Relaxed structures: MoSi2

In MoSi2, one Mo atom in 9 was replaced by Cd, In or Pb. All runs used one cell of 27 atoms, in which the atoms and the lattice relaxed.

MoSi2 (P6222), relaxed in SCAN+rVV10 (VASP):
{"group": "P6_222", "cell": {"a": 4.574, "c": 6.56}, "sites": [["Mo", "3d", 0, 0.5, "1/6"], ["Si", "6j", 0.1636, 0.3272, 0.5]]}

Cd substituting for Mo in MoSi2 (P6222), 1 in 9, relaxed in r2SCAN (VASP):
27
Lattice="0 8.0732 0 6.9525 4.0366 0.0041 2.3136 4.0366 -6.61" pbc="T T T"
Mo 6.959 8.074 -6.598
Si 9.192 9.423 -6.602
Si 7.021 10.758 -6.595
Mo 3.509 6.063 -4.427
Si 5.758 7.422 -4.403
Si 3.492 8.746 -4.405
Si 8.139 8.731 -4.384
Mo 5.752 10.081 -4.396
Si 8.087 11.446 -4.4
Si 5.854 12.806 -4.362
Mo 8.126 14.141 -4.356
Si 3.433 11.405 -4.335
Si 3.516 7.368 -2.273
Si 1.19 3.385 -2.205
Si 3.456 4.709 -2.202
Mo 1.196 6.045 -2.211
Mo 5.775 6.067 -2.247
Si 5.762 8.731 -2.219
Si 1.095 8.769 -2.245
Mo 3.44 10.1 -2.18
Si 5.814 11.446 -2.203
Si 2.317 2.8 0.001
Si 2.317 5.261 0.001
Cd 2.317 8.056 0.001
Mo 6.942 8.074 -0.006
Si 4.709 9.423 -0.001
Si 6.88 10.758 -0.008

Cd substituting for Mo in MoSi2 (P6222), 1 in 9, relaxed in PBEsol (GPAW):
27
Lattice="0 8.0588 0 6.93 4.0294 0.0028 2.3073 4.0294 -6.6065" pbc="T T T"
Mo 6.939 8.059 -6.596
Si 9.172 9.409 -6.602
Si 6.992 10.735 -6.596
Mo 3.497 6.053 -4.424
Si 5.746 7.407 -4.401
Si 3.478 8.731 -4.403
Si 8.112 8.717 -4.385
Mo 5.737 10.063 -4.397
Si 8.063 11.423 -4.4
Si 5.826 12.78 -4.362
Mo 8.099 14.115 -4.357
Si 3.429 11.389 -4.337
Si 3.499 7.359 -2.268
Si 1.181 3.378 -2.203
Si 3.449 4.702 -2.202
Mo 1.19 6.034 -2.208
Mo 5.758 6.056 -2.245
Si 5.745 8.717 -2.216
Si 1.101 8.75 -2.242
Mo 3.431 10.083 -2.181
Si 5.795 11.423 -2.202
Si 2.31 2.785 0.001
Si 2.31 5.261 0.001
Cd 2.31 8.04 0.001
Mo 6.918 8.059 -0.006
Si 4.685 9.409 0.001
Si 6.866 10.735 -0.005

Cd substituting for Mo in MoSi2 (P6222), 1 in 9, relaxed in SCAN+rVV10 (VASP):
27
Lattice="0 8.0538 0 6.9284 4.0269 0.0069 2.303 4.0269 -6.5828" pbc="T T T"
Mo 6.938 8.052 -6.566
Si 6.983 10.735 -6.571
Si 6.991 13.428 -6.577
Mo 3.493 6.049 -4.409
Si 5.739 7.402 -4.382
Si 3.475 8.722 -4.385
Si 8.112 8.709 -4.363
Mo 5.73 10.055 -4.379
Si 8.056 11.415 -4.381
Si 3.425 11.378 -4.321
Si 5.832 12.774 -4.346
Mo 8.101 14.104 -4.335
Si 3.497 7.351 -2.257
Si 1.183 3.375 -2.196
Si 3.447 4.695 -2.194
Mo 1.192 6.028 -2.199
Mo 5.749 6.05 -2.236
Si 1.09 8.747 -2.232
Si 5.739 8.709 -2.208
Mo 3.428 10.076 -2.169
Si 5.794 11.415 -2.191
Si 2.309 2.8 0.002
Si 2.309 5.253 0.002
Si 6.859 5.374 0.005
Cd 2.309 8.053 0.002
Mo 6.913 8.052 -0.005
Si 6.868 10.735 -0.001

In substituting for Mo in MoSi2 (P6222), 1 in 9, relaxed in r2SCAN (VASP):
27
Lattice="0 8.095 0 6.9572 4.0475 0.0214 2.2986 4.0475 -6.6038" pbc="T T T"
Mo 6.953 8.092 -6.575
Si 7.027 13.518 -6.574
Mo 3.482 6.078 -4.429
Si 5.745 7.443 -4.387
Si 8.141 8.745 -4.369
Si 3.478 8.763 -4.387
Mo 5.752 10.098 -4.388
Si 8.083 11.457 -4.384
Si 3.423 11.421 -4.336
Si 5.885 12.827 -4.343
Mo 8.135 14.17 -4.316
Mo 5.759 6.075 -2.252
Si 3.514 7.374 -2.253
Si 1.192 3.395 -2.203
Si 3.459 4.715 -2.203
Mo 1.185 6.051 -2.202
Si 5.753 8.745 -2.2
Si 1.052 8.779 -2.247
Mo 3.455 10.125 -2.161
Si 5.81 11.457 -2.185
Si 2.319 2.853 0.007
Si 2.319 5.29 0.007
Si 6.867 5.423 0.005
Si 4.692 6.734 0.014
Mo 6.941 8.092 0.007
In 2.319 8.157 0.007
Si 6.903 10.782 0.022

In substituting for Mo in MoSi2 (P6222), 1 in 9, relaxed in PBEsol (GPAW):
27
Lattice="0 8.0814 0 6.9343 4.0407 0.0244 2.2881 4.0407 -6.6032" pbc="T T T"
Mo 6.929 8.079 -6.575
Si 6.996 13.502 -6.57
Si 9.178 14.802 -6.577
Mo 3.47 6.065 -4.426
Si 5.733 7.425 -4.384
Si 3.462 8.747 -4.386
Si 8.112 8.73 -4.368
Mo 5.733 10.078 -4.382
Si 8.055 11.433 -4.383
Si 3.422 11.403 -4.334
Si 5.851 12.802 -4.337
Mo 8.104 14.147 -4.32
Si 3.489 7.362 -2.253
Si 1.06 8.762 -2.25
Si 1.178 3.384 -2.202
Si 3.449 4.706 -2.201
Mo 1.178 6.037 -2.205
Mo 5.742 6.066 -2.243
Si 5.734 8.73 -2.194
Mo 3.442 10.106 -2.161
Si 5.791 11.433 -2.179
Si 2.311 2.845 0.008
Si 2.311 5.296 0.008
Si 6.849 5.421 0.007
Si 4.667 6.721 0.015
Mo 6.916 8.079 0.012
In 2.311 8.156 0.008

Pb substituting for Mo in MoSi2 (P6222), 1 in 9, relaxed in r2SCAN (VASP):
27
Lattice="0 8.1249 0 7.0395 4.0625 0.0514 2.2975 4.0625 -6.6424" pbc="T T T"
Mo 7 8.119 -6.58
Si 7.121 10.797 -6.55
Si 7.114 13.568 -6.584
Mo 3.523 6.098 -4.451
Si 5.785 7.474 -4.395
Si 3.495 8.828 -4.427
Si 8.22 8.774 -4.367
Mo 5.796 10.13 -4.371
Si 8.194 11.504 -4.376
Si 3.459 11.482 -4.256
Si 5.963 12.888 -4.311
Mo 8.238 14.248 -4.322
Si 3.532 7.419 -2.352
Si 1.027 8.826 -2.297
Si 1.206 3.412 -2.213
Si 3.496 4.766 -2.181
Mo 1.195 6.068 -2.237
Mo 5.792 6.124 -2.235
Si 5.81 8.774 -2.189
Mo 3.467 10.16 -2.157
Si 5.836 11.504 -2.181
Si 2.346 2.853 0.017
Si 2.346 5.26 0.017
Si 6.916 5.444 0.027
Pb 2.346 8.122 0.017
Mo 7.03 8.119 0.023
Si 6.909 10.797 -0.006

Pb substituting for Mo in MoSi2 (P6222), 1 in 9, relaxed in PBEsol (GPAW):
27
Lattice="0 8.1044 0 7.0203 4.0522 0.0376 2.3042 4.0522 -6.6383" pbc="T T T"
Mo 6.992 8.102 -6.593
Si 7.102 10.775 -6.571
Si 7.101 13.534 -6.596
Mo 3.523 6.082 -4.448
Si 5.79 7.451 -4.402
Si 3.493 8.804 -4.428
Si 8.195 8.754 -4.377
Mo 5.79 10.108 -4.379
Si 8.18 11.473 -4.39
Si 3.452 11.456 -4.27
Si 5.939 12.85 -4.317
Mo 8.213 14.209 -4.336
Si 3.533 7.404 -2.343
Si 1.045 8.797 -2.297
Si 1.194 3.399 -2.211
Si 3.491 4.752 -2.185
Mo 1.194 6.055 -2.234
Mo 5.792 6.105 -2.239
Si 5.809 8.754 -2.198
Mo 3.462 10.134 -2.165
Si 5.825 11.473 -2.185
Si 2.34 2.837 0.013
Si 2.34 5.261 0.013
Si 6.903 5.43 0.021
Pb 2.34 8.103 0.013
Mo 7.013 8.102 0.018
Si 6.903 10.775 -0.004

Pb substituting for Mo in MoSi2 (P6222), 1 in 9, relaxed in SCAN+rVV10 (VASP):
27
Lattice="0 8.1061 0 6.9897 4.053 0.0733 2.2604 4.053 -6.6148" pbc="T T T"
Mo 6.945 8.1 -6.53
Si 7.046 10.754 -6.51
Si 7.01 13.545 -6.509
Mo 3.473 6.092 -4.438
Si 5.731 7.463 -4.363
Si 3.445 8.816 -4.402
Si 8.169 8.76 -4.336
Mo 5.745 10.108 -4.343
Si 8.109 11.484 -4.332
Si 5.898 12.876 -4.307
Mo 8.196 14.219 -4.272
Si 3.443 11.467 -4.222
Si 3.477 7.414 -2.344
Si 1.022 8.823 -2.259
Si 1.189 3.41 -2.203
Si 3.475 4.763 -2.163
Mo 1.176 6.055 -2.223
Mo 5.713 6.113 -2.221
Si 5.741 8.76 -2.157
Si 5.801 11.484 -2.161
Mo 3.447 10.145 -2.128
Si 2.33 2.818 0.024
Si 2.33 5.218 0.024
Si 6.9 5.438 0.016
Pb 2.33 8.042 0.024
Mo 6.965 8.1 0.038
Si 6.864 10.754 0.017
